Relaxed structures: W3MoSe4Te4

One point defect at a time was put into W3MoSe4Te4: W vacancy (next to 5 Se and 1 Te); Se interstitial. The perfect cell has 24 atoms. Its lattice was held, and the atoms relaxed.

W3MoSe4Te4 (Cm), relaxed in PBE+D3(BJ) (VASP):
{"group": "Cm", "cell": {"a": 27.293, "b": 3.388, "c": 5.862, "beta": 102.17}, "sites": [["Mo", "2a", 0.1218, 0, 0.7846], ["Se", "2a", 0.0596, 0, 0.394], ["Se", "2a", 0.0611, 0.5, 0.8955], ["Se", "2a", 0.1836, 0, 0.5153], ["Se", "2a", 0.4406, 0.5, 0.6063], ["Te", "2a", 0.1916, 0.5, 0.0231], ["Te", "2a", 0.3067, 0.5, 0.4776], ["Te", "2a", 0.3093, 0, 0.9749], ["Te", "2a", 0.4479, 0, 0.1129], ["W", "2a", 0.1216, 0.5, 0.2919], ["W", "2a", 0.3783, 0.5, 0.2188], ["W", "2a", 0.3787, 0, 0.705]]}

A neutral W vacancy (next to 5 Se and 1 Te) in W3MoSe4Te4 (Cm), 24-atom cell, relaxed in PBE+D3(BJ) (VASP):
23
Lattice="-1.1897 -3.3877 5.74 1.1897 -3.3877 -5.74 13.646 1.6939 -0.1102" pbc="T T T"
W 11.266 -1.706 -4.519
Se 2.478 -3.357 -3.649
Te 9.007 -1.698 -3.008
Se 5.597 -3.589 -2.746
Se 12.489 -1.697 -2.304
W 10.694 -3.397 -1.718
W 10.692 -0.004 -1.707
Mo 3.567 -3.474 -1.316
Se 1.669 -5.067 -0.987
Se 1.82 -1.683 -0.764
Te 8.463 -3.407 -0.161
Te 8.463 0 -0.157
Te 5.144 -1.668 -0.023
Te 4.87 -5.056 0.46
Te 12.102 -3.401 0.601
Te 12.122 -0.011 0.616
W 10.078 -1.704 1.202
W 2.892 -1.706 1.552
Se 1.408 -3.57 2.05
Te 7.829 -1.7 2.71
Se 4.48 -3.055 3.07
Se 11.302 -1.704 3.424
Mo 2.351 -3.243 4.403

A neutral Se interstitial in W3MoSe4Te4 (Cm), 24-atom cell, spin-polarized, relaxed in PBE+D3(BJ) (VASP):
25
Lattice="-1.1897 -3.3877 5.74 1.1897 -3.3877 -5.74 13.646 1.6939 -0.1102" pbc="T T T"
W 11.456 -1.661 -4.551
Se 7.643 -3.387 -4.235
Se 2.137 -3.381 -3.544
Te 9.256 -1.621 -3.005
Se 5.251 -3.386 -2.781
Se 12.735 -1.744 -2.349
W 11.048 -0.003 -1.761
W 10.878 -3.391 -1.745
Mo 3.24 -3.383 -1.297
Se 1.578 -5.121 -0.632
Se 1.568 -1.648 -0.633
Te 8.786 -0.002 -0.255
Te 8.614 -3.391 -0.211
Te 4.957 -5.02 0.024
Te 4.954 -1.749 0.028
Te 12.273 -3.386 0.557
Te 12.266 -0.007 0.607
W 10.26 -1.733 1.191
W 2.76 -5.071 1.621
W 2.755 -1.7 1.622
Se 0.979 -3.389 2.234
Te 8.063 -1.774 2.738
Se 4.216 -3.384 2.887
Se 11.541 -1.65 3.389
Mo 2.204 -3.386 4.448
